Relaxed structures: In2GaAl2Sb5

One point defect at a time was put into In2GaAl2Sb5: In-on-Al antisite (site 1 of 2); In-on-Sb antisite (next to 3 Al and 1 In); Sb vacancy (next to 1 Al and 3 Ga). The perfect cell has 30 atoms. Its lattice was held, and the atoms relaxed.

In2GaAl2Sb5 (Cm), relaxed in PBE (VASP):
{"group": "Cm", "cell": {"a": 7.825, "b": 4.518, "c": 18.644, "beta": 98.04}, "sites": [["Al", "2a", 0.1029, 0.5, 0.8082], ["Al", "2a", 0.3972, 0, 0.1912], ["Ga", "2a", 0.4997, 0.5, 0.9992], ["In", "2a", 0.2023, 0, 0.6075], ["In", "2a", 0.2983, 0.5, 0.395], ["Sb", "2a", 0.0487, 0, 0.1457], ["Sb", "2a", 0.1514, 0.5, 0.9541], ["Sb", "2a", 0.2544, 0, 0.7625], ["Sb", "2a", 0.3495, 0.5, 0.5493], ["Sb", "2a", 0.4457, 0, 0.3372]]}

A neutral In-on-Al antisite (site 1 of 2) in In2GaAl2Sb5 (Cm), 30-atom cell, relaxed in PBE (VASP):
30
Lattice="-6.7764 -3.9124 0 0 7.8247 0 2.2588 -1.3041 -18.4609" pbc="T T T"
Sb -2.352 -1.25 -15.821
Sb 0 2.5 -15.82
Sb -4.424 2.663 -15.82
Al -4.517 -2.608 -14.933
Al -2.259 1.304 -14.933
In 0 5.217 -14.924
Sb -4.516 -2.608 -12.237
Sb -2.258 1.302 -12.237
Sb -0.001 5.217 -12.092
In -4.494 -0.014 -11.134
In 0.002 0.03 -11.135
In -2.284 3.896 -11.135
Sb -4.51 -0.004 -8.296
Sb 0.002 0.015 -8.296
Sb -2.271 3.903 -8.296
In -2.251 -1.309 -7.246
In -4.527 2.604 -7.23
In -0.001 2.618 -7.23
Sb -2.255 -1.307 -4.396
Sb -4.519 2.606 -4.376
Sb 0.001 2.611 -4.376
Al -4.511 -2.605 -3.557
Al -2.258 1.297 -3.557
Al -0.005 5.219 -3.548
Sb -4.506 -2.602 -0.87
Sb -2.259 1.291 -0.87
Sb -0.012 5.223 -0.863
Ga -6.761 -3.902 -0.049
Ga -4.533 0.009 -0.05
Ga -2.26 3.894 -0.049

A neutral In-on-Sb antisite (next to 3 Al and 1 In) in In2GaAl2Sb5 (Cm), 30-atom cell, relaxed in PBE (VASP):
30
Lattice="-6.7764 -3.9124 0 0 7.8247 0 2.2588 -1.3041 -18.4609" pbc="T T T"
Sb -2.259 -1.304 -15.779
Sb -4.517 2.608 -15.777
Sb -0.001 2.608 -15.779
Al -4.517 -2.606 -14.941
Al -2.257 1.303 -14.94
Al -0.002 5.215 -14.941
Sb -4.516 -2.611 -12.23
Sb -2.266 1.308 -12.233
Sb 0.003 5.217 -12.23
In -4.518 0 -11.152
In 0 0 -11.16
In -2.259 3.913 -11.152
Sb -4.522 0.026 -8.297
Sb 0.01 -0.006 -8.305
Sb -2.283 3.903 -8.297
In -2.261 -1.302 -7.231
In -0.003 2.609 -7.231
In -4.526 2.613 -7.136
Sb -2.251 -1.306 -4.364
Sb 0.005 2.603 -4.364
In -4.514 2.606 -4.244
Al -4.509 -2.606 -3.609
Al -2.249 1.299 -3.607
Al 0.002 5.208 -3.609
Sb -4.518 -2.602 -0.875
Sb -2.254 1.301 -0.876
Sb -0.006 5.214 -0.875
Ga -4.518 0.012 -0.047
Ga -6.767 3.907 -0.045
Ga -2.269 3.907 -0.047

A neutral Sb vacancy (next to 1 Al and 3 Ga) in In2GaAl2Sb5 (Cm), 30-atom cell, spin-polarized, relaxed in PBE (VASP):
29
Lattice="-6.7764 -3.9124 0 0 7.8247 0 2.2588 -1.3041 -18.4609" pbc="T T T"
Ga -2.483 -1.397 -18.443
Ga -0.031 2.849 -18.443
Sb -4.673 2.698 -16.061
Sb -2.323 -1.249 -15.758
Sb -0.08 2.636 -15.758
Al -4.597 -2.621 -14.96
Al -2.422 1.398 -15.023
Al -0.029 5.292 -14.96
Sb -2.284 1.319 -12.288
Sb -4.521 -2.603 -12.243
Sb -0.006 5.217 -12.243
In -4.515 0.009 -11.159
In -0.008 0.005 -11.183
In -2.265 3.906 -11.159
Sb 0.114 -0.066 -8.29
Sb -4.48 -0.04 -8.276
Sb -2.206 3.899 -8.276
In -2.181 -1.295 -7.227
In 0.031 2.536 -7.227
In -4.395 2.538 -7.127
Sb -2.084 -1.352 -4.329
Sb 0.128 2.481 -4.329
Sb -4.271 2.466 -4.208
Al -4.342 -2.683 -3.54
Al 0.153 5.101 -3.54
Al -1.992 1.15 -3.145
Sb -4.641 -2.66 -0.872
Sb -0.017 5.349 -0.872
Ga -0.567 0.327 -0.508
